Relaxed structures: AgFeZr2F11

In AgFeZr2F11, one Zr atom in 4 was replaced by Y, Sb or Ta. All runs used one cell of 30 atoms, in which the atoms and the lattice relaxed.

AgFeZr2F11 (C2/m), spin-polarized, relaxed in r2SCAN:
{"group": "C2/m", "cell": {"a": 9.302, "b": 6.897, "c": 7.805, "beta": 116.62}, "sites": [["Ag", "2a", 0, 0, 0], ["F", "2d", 0, 0.5, 0.5], ["F", "4g", 0, 0.3344, 0], ["F", "4i", 0.2194, 0.5, 0.8905], ["F", "4i", 0.2399, 0, 0.6552], ["F", "8j", 0.0288, 0.2133, 0.3197], ["Fe", "2c", 0, 0, 0.5], ["Zr", "4i", 0.0145, 0.5, 0.2414]]}

AgFeZr2F11 (C2/m), spin-polarized, relaxed in PBEsol:
{"group": "C2/m", "cell": {"a": 9.271, "b": 6.872, "c": 7.794, "beta": 116.5}, "sites": [["Ag", "2a", 0, 0, 0], ["F", "2d", 0, 0.5, 0.5], ["F", "4g", 0, 0.3342, 0], ["F", "4i", 0.2197, 0.5, 0.8891], ["F", "4i", 0.2399, 0, 0.6525], ["F", "8j", 0.0273, 0.2129, 0.3188], ["Fe", "2c", 0, 0, 0.5], ["Zr", "4i", 0.014, 0.5, 0.2415]]}

AgFeZr2F11 (C2/m), spin-polarized, relaxed in HSE06:
{"group": "C2/m", "cell": {"a": 9.323, "b": 6.96, "c": 7.816, "beta": 116.12}, "sites": [["Ag", "2a", 0, 0, 0], ["F", "2d", 0, 0.5, 0.5], ["F", "4g", 0, 0.3368, 0], ["F", "4i", 0.2168, 0.5, 0.8847], ["F", "4i", 0.2415, 0, 0.651], ["F", "8j", 0.0267, 0.2168, 0.3194], ["Fe", "2c", 0, 0, 0.5], ["Zr", "4i", 0.0146, 0.5, 0.2418]]}

AgFeZr2F11 (C2/m), spin-polarized, relaxed in r2SCANh:
{"group": "C2/m", "cell": {"a": 9.289, "b": 6.896, "c": 7.786, "beta": 116.53}, "sites": [["Ag", "2a", 0, 0, 0], ["F", "2d", 0, 0.5, 0.5], ["F", "4g", 0, 0.335, 0], ["F", "4i", 0.2192, 0.5, 0.8898], ["F", "4i", 0.2405, 0, 0.6545], ["F", "8j", 0.0281, 0.214, 0.3196], ["Fe", "2c", 0, 0, 0.5], ["Zr", "4i", 0.0144, 0.5, 0.2413]]}

Y substituting for Zr in AgFeZr2F11 (C2/m), 1 in 4, spin-polarized, relaxed in r2SCAN:
30
Lattice="0 -6.912 0 -1.1396 3.456 -6.9545 9.1891 0 0.0809" pbc="T T T"
F 7.825 -1.18 -6.872
F 7.825 1.18 -6.872
F 0.881 -3.456 -5.782
F 5.397 0 -5.665
Zr 2.753 -3.456 -5.263
Zr 7.303 0 -5.227
F 2.541 -1.426 -4.764
F 2.541 1.426 -4.764
F 4.709 -3.456 -4.618
F 7.1 -2.001 -4.644
F 0.036 0 -4.617
F 7.1 2.001 -4.644
Fe 1.752 0 -3.575
Fe 6.333 -3.456 -3.48
F 2.325 -3.456 -3.285
F 6.747 0 -3.172
F 3.494 0 -2.521
F 0.966 -5.579 -2.356
F 7.891 -3.456 -2.394
F 0.966 -1.333 -2.356
F 5.45 -4.926 -2.269
F 5.45 -1.986 -2.269
Y 0.782 -3.456 -1.689
Zr 5.351 0 -1.658
F 6.893 0 -0.478
F 2.365 -3.456 -0.367
Ag 0.107 0 -0.281
Ag 4.642 -3.456 -0.15
F 4.476 -5.772 -0.039
F 4.476 -1.14 -0.039

Y substituting for Zr in AgFeZr2F11 (C2/m), 1 in 4, spin-polarized, relaxed in PBEsol:
30
Lattice="0 -6.8905 0 -1.1381 3.4452 -6.9686 9.2096 0 0.0758" pbc="T T T"
F 7.886 -1.179 -6.866
F 7.886 1.179 -6.866
F 0.929 -3.445 -5.898
F 5.451 0 -5.79
Zr 2.76 -3.445 -5.27
Zr 7.318 0 -5.235
F 2.537 -1.422 -4.769
F 2.537 1.422 -4.769
F 7.096 -1.998 -4.656
F 7.096 1.998 -4.656
F 4.698 -3.445 -4.578
F 0.019 0 -4.596
Fe 1.752 0 -3.565
Fe 6.347 -3.445 -3.474
F 2.237 -3.445 -3.325
F 6.677 0 -3.225
F 3.509 0 -2.517
F 7.917 -3.445 -2.417
F 0.97 -5.564 -2.338
F 0.97 -1.327 -2.338
F 5.473 -4.904 -2.244
F 5.473 -1.987 -2.244
Y 0.776 -3.445 -1.677
Zr 5.357 0 -1.65
F 6.945 0 -0.54
F 2.398 -3.445 -0.424
Ag 0.111 0 -0.292
Ag 4.636 -3.445 -0.135
F 4.527 -5.753 -0.014
F 4.527 -1.138 -0.014

Sb substituting for Zr in AgFeZr2F11 (C2/m), 1 in 4, spin-polarized, relaxed in r2SCAN:
30
Lattice="0 -6.9282 0 -1.0289 3.4641 -6.6476 9.5 0 -0.1212" pbc="T T T"
F 5.81 0 -5.764
F 1.063 -3.464 -5.593
Zr 7.676 0 -5.195
Zr 2.941 -3.464 -5.091
F 4.945 -3.464 -4.603
F 7.437 -2.009 -4.643
F 2.621 -1.438 -4.648
F 2.621 1.438 -4.648
F 7.437 2.009 -4.643
F 0.079 0 -4.284
Fe 6.578 -3.464 -3.502
Fe 1.917 0 -3.429
F 7.045 0 -3.18
F 2.713 -3.464 -3.082
F 3.732 0 -2.577
F 5.601 -4.977 -2.379
F 5.601 -1.951 -2.379
F 7.831 -3.464 -2.157
F 1.304 -5.612 -2.093
F 1.304 -1.316 -2.093
Sb 0.834 -3.464 -1.737
Zr 5.576 0 -1.716
F 2.289 -3.464 -0.46
F 7.106 0 -0.515
Ag 4.716 -3.464 -0.403
F 9.415 -4.633 -0.152
F 9.415 -2.296 -0.152
Ag 0.031 0 -0.247
F 4.632 -5.774 -0.141
F 4.632 -1.154 -0.141

Sb substituting for Zr in AgFeZr2F11 (C2/m), 1 in 4, spin-polarized, relaxed in PBEsol:
30
Lattice="0 -6.9091 0 -1.0787 3.4546 -6.7921 9.4195 0 -0.0402" pbc="T T T"
F 8.275 -1.178 -6.8
F 8.275 1.178 -6.8
F 5.736 0 -5.862
F 1.021 -3.455 -5.737
Zr 2.873 -3.455 -5.174
Zr 7.568 0 -5.205
F 7.308 -1.999 -4.658
F 2.583 -1.435 -4.712
F 2.583 1.435 -4.712
F 7.308 1.999 -4.658
F 4.856 -3.455 -4.619
F 0.044 0 -4.384
Fe 6.486 -3.455 -3.505
Fe 1.865 0 -3.493
F 2.562 -3.455 -3.179
F 6.875 0 -3.221
F 3.658 0 -2.57
F 5.534 -4.948 -2.325
F 5.534 -1.961 -2.325
F 1.202 -5.607 -2.17
F 7.813 -3.455 -2.24
F 1.202 -1.302 -2.17
Sb 0.828 -3.455 -1.711
Zr 5.491 0 -1.69
F 7.063 0 -0.552
F 2.357 -3.455 -0.49
Ag 4.744 -3.455 -0.32
Ag 0.051 0 -0.264
F 4.603 -5.759 -0.085
F 4.603 -1.15 -0.085

Sb substituting for Zr in AgFeZr2F11 (C2/m), 1 in 4, spin-polarized, relaxed in r2SCANh:
30
Lattice="0 -6.9136 0 -1.0299 3.4568 -6.6322 9.5017 0 -0.1198" pbc="T T T"
F 5.819 0 -5.748
F 1.071 -3.457 -5.594
Zr 7.681 0 -5.181
Zr 2.94 -3.457 -5.084
F 4.936 -3.457 -4.585
F 7.426 -2.006 -4.627
F 2.619 -1.438 -4.641
F 2.619 1.438 -4.641
F 7.426 2.006 -4.627
F 0.072 0 -4.26
Fe 6.572 -3.457 -3.493
Fe 1.919 0 -3.418
F 7.044 0 -3.173
F 2.698 -3.457 -3.08
F 3.741 0 -2.578
F 5.602 -4.967 -2.38
F 5.602 -1.947 -2.38
F 1.319 -5.592 -2.08
F 7.82 -3.457 -2.147
F 1.319 -1.321 -2.08
Sb 0.837 -3.457 -1.734
Zr 5.576 0 -1.715
F 2.287 -3.457 -0.466
F 7.104 0 -0.518
Ag 4.714 -3.457 -0.381
Ag 0.029 0 -0.258
F 4.637 -5.764 -0.144
F 9.425 -4.621 -0.143
F 9.425 -2.293 -0.143
F 4.637 -1.149 -0.144

Ta substituting for Zr in AgFeZr2F11 (C2/m), 1 in 4, spin-polarized, relaxed in r2SCAN:
30
Lattice="0 -6.902 0 -1.1617 3.451 -6.987 9.123 0 0.1211" pbc="T T T"
F -0.998 -1.136 -6.935
F -0.998 1.136 -6.935
F 3.545 -2.308 -6.846
Ag 3.336 0 -6.806
F 3.545 2.308 -6.846
Ag 7.883 -3.451 -6.649
F 1.114 -3.451 -6.382
F 5.676 0 -6.327
Zr 2.682 -3.451 -5.22
Zr 7.254 0 -5.193
F 7.14 -1.97 -4.62
F 2.568 -1.476 -4.647
F 2.568 1.476 -4.647
F 7.14 1.97 -4.62
F 4.59 -3.451 -4.46
F 0.011 0 -4.463
F 1.358 -3.451 -3.639
F 5.927 0 -3.591
Fe 1.687 0 -3.401
Fe 6.246 -3.451 -3.336
F 3.303 0 -2.258
F 0.802 -5.356 -2.169
F 7.866 -3.451 -2.204
F 0.802 -1.546 -2.169
F 5.366 -4.929 -2.127
F 5.366 -1.973 -2.127
Ta 0.681 -3.451 -1.669
Zr 5.251 0 -1.597
F 2.549 -3.451 -1.102
F 7.115 0 -1.023

Ta substituting for Zr in AgFeZr2F11 (C2/m), 1 in 4, spin-polarized, relaxed in PBEsol:
30
Lattice="0 -6.8992 0 -1.1099 3.4496 -6.9186 9.2311 0 0.0344" pbc="T T T"
F 3.559 -2.304 -6.886
F 3.559 2.304 -6.886
Ag 8.039 -3.45 -6.667
Ag 3.461 0 -6.618
F 5.804 0 -6.392
F 1.093 -3.45 -6.242
Zr 2.772 -3.45 -5.233
Zr 7.361 0 -5.224
F 7.237 -1.967 -4.674
F 2.581 -1.48 -4.7
F 2.581 1.48 -4.7
F 7.237 1.967 -4.674
F 4.623 -3.45 -4.462
F -0.002 0 -4.449
F 6.046 0 -3.638
F 1.616 -3.45 -3.468
Fe 6.397 -3.45 -3.353
Fe 1.721 0 -3.415
F 8.169 -3.45 -2.376
F 3.418 0 -2.351
F 0.898 -5.345 -2.151
F 5.556 -4.933 -2.176
F 5.556 -1.966 -2.176
F 0.898 -1.554 -2.151
Zr 5.331 0 -1.661
Ta 0.736 -3.45 -1.645
F 2.489 -3.45 -0.875
F 7.148 0 -0.939
F 0.103 -4.575 -0.008
F 0.103 -2.325 -0.008
